Relaxed structures: Pd12AuBi3

In Pd12AuBi3, one Pd atom in 24 (site 2 of 5) was replaced by Ni, Ag or Pt. All runs used one cell of 32 atoms, in which the atoms and the lattice relaxed.

Ni substituting for Pd (site 2 of 5) in Pd12AuBi3 (P4/mmm), 1 in 24, relaxed in r2SCAN (our DFT code):
{"group": "I4/mmm", "cell": {"a": 5.727, "c": 32.541}, "sites": [["Au", "4d", 0, 0.5, 0.25], ["Bi", "4c", 0, 0.5, 0], ["Bi", "8g", 0, 0.5, 0.1308], ["Ni", "2a", 0, 0, 0], ["Pd", "2b", 0, 0, 0.5], ["Pd", "4e", 0, 0, 0.1232], ["Pd", "4e", 0, 0, 0.2499], ["Pd", "4e", 0, 0, 0.3778], ["Pd", "16m", 0.2467, 0.2467, 0.0613], ["Pd", "16m", 0.2497, 0.2497, 0.3104]]}

Ni substituting for Pd (site 2 of 5) in Pd12AuBi3 (P4/mmm), 1 in 24, relaxed in PBEsol (our DFT code):
{"group": "I4/mmm", "cell": {"a": 5.676, "c": 32.29}, "sites": [["Au", "4d", 0, 0.5, 0.25], ["Bi", "4c", 0, 0.5, 0], ["Bi", "8g", 0, 0.5, 0.1304], ["Ni", "2a", 0, 0, 0], ["Pd", "2b", 0, 0, 0.5], ["Pd", "4e", 0, 0, 0.1235], ["Pd", "4e", 0, 0, 0.25], ["Pd", "4e", 0, 0, 0.3774], ["Pd", "16m", 0.2471, 0.2471, 0.0616], ["Pd", "16m", 0.2498, 0.2498, 0.3102]]}

Ni substituting for Pd (site 2 of 5) in Pd12AuBi3 (P4/mmm), 1 in 24, relaxed in BEEF-vdW (VASP):
{"group": "I4/mmm", "cell": {"a": 5.835, "c": 33.138}, "sites": [["Au", "4d", 0, 0.5, 0.25], ["Bi", "4c", 0, 0.5, 0], ["Bi", "8g", 0, 0.5, 0.1305], ["Ni", "2a", 0, 0, 0], ["Pd", "2b", 0, 0, 0.5], ["Pd", "4e", 0, 0, 0.1236], ["Pd", "4e", 0, 0, 0.2499], ["Pd", "4e", 0, 0, 0.3774], ["Pd", "16m", 0.2469, 0.2469, 0.0615], ["Pd", "16m", 0.2497, 0.2497, 0.3104]]}

Ag substituting for Pd (site 2 of 5) in Pd12AuBi3 (P4/mmm), 1 in 24, relaxed in r2SCAN (our DFT code):
{"group": "I4/mmm", "cell": {"a": 5.804, "c": 32.136}, "sites": [["Ag", "2a", 0, 0, 0], ["Au", "4d", 0, 0.5, 0.25], ["Bi", "4c", 0, 0.5, 0], ["Bi", "8g", 0, 0.5, 0.1316], ["Pd", "2b", 0, 0, 0.5], ["Pd", "4e", 0, 0, 0.1237], ["Pd", "4e", 0, 0, 0.2501], ["Pd", "4e", 0, 0, 0.3754], ["Pd", "16m", 0.2489, 0.2489, 0.437], ["Pd", "16m", 0.2496, 0.2496, 0.1901]]}

Ag substituting for Pd (site 2 of 5) in Pd12AuBi3 (P4/mmm), 1 in 24, relaxed in PBEsol (our DFT code):
{"group": "I4/mmm", "cell": {"a": 5.748, "c": 31.888}, "sites": [["Ag", "2a", 0, 0, 0], ["Au", "4d", 0, 0.5, 0.25], ["Bi", "4c", 0, 0.5, 0], ["Bi", "8g", 0, 0.5, 0.1312], ["Pd", "2b", 0, 0, 0.5], ["Pd", "4e", 0, 0, 0.1239], ["Pd", "4e", 0, 0, 0.2501], ["Pd", "4e", 0, 0, 0.3752], ["Pd", "16m", 0.2489, 0.2489, 0.4368], ["Pd", "16m", 0.2495, 0.2495, 0.1902]]}

Ag substituting for Pd (site 2 of 5) in Pd12AuBi3 (P4/mmm), 1 in 24, relaxed in BEEF-vdW (VASP):
{"group": "I4/mmm", "cell": {"a": 5.916, "c": 32.71}, "sites": [["Ag", "2a", 0, 0, 0], ["Au", "4d", 0, 0.5, 0.25], ["Bi", "4c", 0, 0.5, 0], ["Bi", "8g", 0, 0.5, 0.1314], ["Pd", "2b", 0, 0, 0.5], ["Pd", "4e", 0, 0, 0.1241], ["Pd", "4e", 0, 0, 0.2501], ["Pd", "4e", 0, 0, 0.3751], ["Pd", "16m", 0.2489, 0.2489, 0.4368], ["Pd", "16m", 0.2495, 0.2495, 0.19]]}

Pt substituting for Pd (site 2 of 5) in Pd12AuBi3 (P4/mmm), 1 in 24, relaxed in r2SCAN (our DFT code):
{"group": "I4/mmm", "cell": {"a": 5.749, "c": 32.568}, "sites": [["Au", "4d", 0, 0.5, 0.25], ["Bi", "4c", 0, 0.5, 0], ["Bi", "8g", 0, 0.5, 0.1315], ["Pd", "2b", 0, 0, 0.5], ["Pd", "4e", 0, 0, 0.1242], ["Pd", "4e", 0, 0, 0.2499], ["Pd", "4e", 0, 0, 0.3767], ["Pd", "16m", 0.2492, 0.2492, 0.063], ["Pd", "16m", 0.2496, 0.2496, 0.31], ["Pt", "2a", 0, 0, 0]]}

Pt substituting for Pd (site 2 of 5) in Pd12AuBi3 (P4/mmm), 1 in 24, relaxed in PBEsol (our DFT code):
{"group": "I4/mmm", "cell": {"a": 5.702, "c": 32.267}, "sites": [["Au", "4d", 0, 0.5, 0.25], ["Bi", "4c", 0, 0.5, 0], ["Bi", "8g", 0, 0.5, 0.1311], ["Pd", "2b", 0, 0, 0.5], ["Pd", "4e", 0, 0, 0.1244], ["Pd", "4e", 0, 0, 0.2499], ["Pd", "4e", 0, 0, 0.3764], ["Pd", "16m", 0.2493, 0.2493, 0.0631], ["Pd", "16m", 0.2496, 0.2496, 0.3099], ["Pt", "2a", 0, 0, 0]]}

Pt substituting for Pd (site 2 of 5) in Pd12AuBi3 (P4/mmm), 1 in 24, relaxed in BEEF-vdW (VASP):
{"group": "I4/mmm", "cell": {"a": 5.858, "c": 33.156}, "sites": [["Au", "4d", 0, 0.5, 0.25], ["Bi", "4c", 0, 0.5, 0], ["Bi", "8g", 0, 0.5, 0.1312], ["Pd", "2b", 0, 0, 0.5], ["Pd", "4e", 0, 0, 0.1244], ["Pd", "4e", 0, 0, 0.2499], ["Pd", "4e", 0, 0, 0.3764], ["Pd", "16m", 0.2492, 0.2492, 0.063], ["Pd", "16m", 0.2497, 0.2497, 0.3101], ["Pt", "2a", 0, 0, 0]]}
